Relaxed structures: Tl2MnSiTe4

In Tl2MnSiTe4, every Si atom was replaced by Ge or Sn. Each began in the structure of Tl2MnSiTe4, and the atoms and the lattice relaxed within its symmetry.

Tl2MnSiTe4 (I-42m), spin-polarized, relaxed in GAM (VASP):
{"group": "I-42m", "cell": {"a": 9.011, "c": 7.141}, "sites": [["Mn", "2a", 0, 0, 0], ["Si", "2b", 0, 0, 0.5], ["Te", "8i", 0.1563, 0.1563, 0.7189], ["Tl", "4c", 0, 0.5, 0]]}

Tl2MnGeTe4 (I-42m), spin-polarized, relaxed in HSE06 (our DFT code):
{"group": "I-42m", "cell": {"a": 8.576, "c": 7.029}, "sites": [["Ge", "2b", 0, 0, 0.5], ["Mn", "2a", 0, 0, 0], ["Te", "8i", 0.1685, 0.1685, 0.7301], ["Tl", "4c", 0, 0.5, 0]]}

Tl2MnGeTe4 (I-42m), spin-polarized, relaxed in r2SCAN (our DFT code):
{"group": "I-42m", "cell": {"a": 8.583, "c": 6.988}, "sites": [["Ge", "2b", 0, 0, 0.5], ["Mn", "2a", 0, 0, 0], ["Te", "8i", 0.1685, 0.1685, 0.7337], ["Tl", "4c", 0, 0.5, 0]]}

Tl2MnSnTe4 (I-42m), spin-polarized, relaxed in HSE06 (our DFT code):
{"group": "I-42m", "cell": {"a": 8.637, "c": 7.159}, "sites": [["Mn", "2a", 0, 0, 0], ["Sn", "2b", 0, 0, 0.5], ["Te", "8i", 0.1747, 0.1747, 0.7463], ["Tl", "4c", 0, 0.5, 0]]}

Tl2MnSnTe4 (I-42m), spin-polarized, relaxed in GAM (VASP):
{"group": "I-42m", "cell": {"a": 9.104, "c": 7.374}, "sites": [["Mn", "2a", 0, 0, 0], ["Sn", "2b", 0, 0, 0.5], ["Te", "8i", 0.1668, 0.1668, 0.7464], ["Tl", "4c", 0, 0.5, 0]]}
